Relaxed structures: CoNiSi4

One point defect at a time was put into CoNiSi4: Si vacancy; Co-on-Si antisite. The perfect cell has 24 atoms. Its lattice was held, and the atoms relaxed.

A neutral Co-on-Si antisite in CoNiSi4 (P4/mmm), 24-atom cell, spin-polarized, relaxed in PBEsol (VASP):
24
Lattice="3.7752 3.7752 5.3236 -3.7752 3.7752 -5.3236 -3.7752 -3.7752 5.3236" pbc="T T T"
Si -3.777 1.889 -1.353
Si -1.888 3.775 -1.392
Ni -3.773 3.775 0.003
Ni -0.002 3.775 0.003
Co -5.663 0 1.338
Si -1.888 0 1.357
Si -3.803 1.851 1.351
Si 0.028 1.851 1.351
Si -1.888 3.775 1.362
Si 0.028 5.699 1.351
Co -1.888 -1.88 2.667
Co -1.888 1.88 2.667
Co 1.888 1.909 2.678
Co 1.888 5.642 2.678
Si -3.774 -1.886 3.971
Si -1.888 0 3.972
Si -3.774 1.886 3.971
Si -0.001 1.886 3.971
Si -1.888 3.775 4.02
Si 1.888 3.775 3.965
Ni 0.032 3.775 5.301
Ni 3.743 3.775 5.301
Si -1.888 0 6.678
Si -0.028 1.924 6.674
